Relaxed structures: W3GeSi5

Hydrostatic pressure was applied to W3GeSi5. The atoms and the lattice relaxed at each pressure.

W3GeSi5 (Fmm2), at 2.5 GPa, relaxed in PBEsol:
{"group": "Fmm2", "cell": {"a": 4.538, "b": 13.613, "c": 7.85}, "sites": [["Ge", "4a", 0, 0, 0.3342], ["Si", "4a", 0, 0, 0.0021], ["Si", "8c", 0, 0.1663, 0.8313], ["Si", "8c", 0, 0.1687, 0.5018], ["W", "4a", 0, 0, 0.6675], ["W", "8c", 0, 0.1677, 0.1649]]}

W3GeSi5 (Fmm2), at 5 GPa, relaxed in PBEsol:
{"group": "Fmm2", "cell": {"a": 4.521, "b": 13.563, "c": 7.826}, "sites": [["Ge", "4a", 0, 0, 0.6657], ["Si", "4a", 0, 0, 0.9981], ["Si", "8c", 0, 0.1664, 0.1685], ["Si", "8c", 0, 0.1686, 0.4983], ["W", "4a", 0, 0, 0.3325], ["W", "8c", 0, 0.1676, 0.835]]}

W3GeSi5 (Fmm2), at 7.5 GPa, relaxed in PBEsol:
{"group": "Fmm2", "cell": {"a": 4.505, "b": 13.515, "c": 7.804}, "sites": [["Ge", "4a", 0, 0, 0.6656], ["Si", "4a", 0, 0, 0.9983], ["Si", "8c", 0, 0.1664, 0.1683], ["Si", "8c", 0, 0.1686, 0.4985], ["W", "4a", 0, 0, 0.3325], ["W", "8c", 0, 0.1676, 0.835]]}

W3GeSi5 (Fmm2), at 10 GPa, relaxed in PBEsol:
{"group": "Fmm2", "cell": {"a": 4.489, "b": 13.469, "c": 7.783}, "sites": [["Ge", "4a", 0, 0, 0.3345], ["Si", "4a", 0, 0, 0.0015], ["Si", "8c", 0, 0.1664, 0.8318], ["Si", "8c", 0, 0.1686, 0.5014], ["W", "4a", 0, 0, 0.6675], ["W", "8c", 0, 0.1676, 0.165]]}
